Relaxed structures: ZnMn2Te4

Biaxial strain was applied to ZnMn2Te4 in the (110) plane. Positive strain is tensile. Indices refer to the conventional cell of the ordered crystal (Fd-3m). The atoms and the rest of the lattice relaxed, so that the only stress is the imposed one.

ZnMn2Te4 (Fd-3m), spin-polarized, relaxed in PBE (GPAW):
{"group": "Fd-3m", "origin": 2, "cell": {"a": 11.492}, "sites": [["Mn", "16c", 0, 0, 0], ["Te", "32e", 0.0089, 0.0089, 0.2411], ["Zn", "8b", 0.125, 0.125, 0.625]]}

ZnMn2Te4 (Fd-3m), -0.8% biaxial strain in the (110) plane, spin-polarized, relaxed in PBE (GPAW):
{"group": "Imma", "cell": {"a": 8.061, "b": 8.185, "c": 11.4}, "sites": [["Mn", "4a", 0, 0, 0], ["Mn", "4d", 0.25, 0.25, 0.75], ["Te", "8h", 0, 0.0184, 0.7582], ["Te", "8i", 0.2315, 0.25, 0.9919], ["Zn", "4e", 0, 0.25, 0.3733]]}

ZnMn2Te4 (Fd-3m), +0.8% biaxial strain in the (110) plane, spin-polarized, relaxed in PBE (GPAW):
{"group": "Imma", "cell": {"a": 8.067, "b": 8.191, "c": 11.584}, "sites": [["Mn", "4a", 0, 0, 0], ["Mn", "4d", 0.25, 0.25, 0.75], ["Te", "8h", 0, 0.0173, 0.7598], ["Te", "8i", 0.2325, 0.25, 0.9904], ["Zn", "4e", 0, 0.25, 0.3734]]}

ZnMn2Te4 (Fd-3m), +1.6% biaxial strain in the (110) plane, spin-polarized, relaxed in PBE (GPAW):
{"group": "Imma", "cell": {"a": 8.008, "b": 8.256, "c": 11.676}, "sites": [["Mn", "4a", 0, 0, 0], ["Mn", "4d", 0.25, 0.25, 0.75], ["Te", "8h", 0, 0.0168, 0.7607], ["Te", "8i", 0.233, 0.25, 0.9899], ["Zn", "4e", 0, 0.25, 0.3717]]}

ZnMn2Te4 (Fd-3m), +1.6% biaxial strain in the (110) plane, other dimensions held, spin-polarized, relaxed in PBE (GPAW):
{"group": "Imma", "cell": {"a": 8.126, "b": 8.256, "c": 11.676}, "sites": [["Mn", "4a", 0, 0, 0], ["Mn", "4d", 0.25, 0.25, 0.75], ["Te", "8h", 0, 0.0179, 0.7601], ["Te", "8i", 0.2319, 0.25, 0.9902], ["Zn", "4e", 0, 0.25, 0.3734]]}
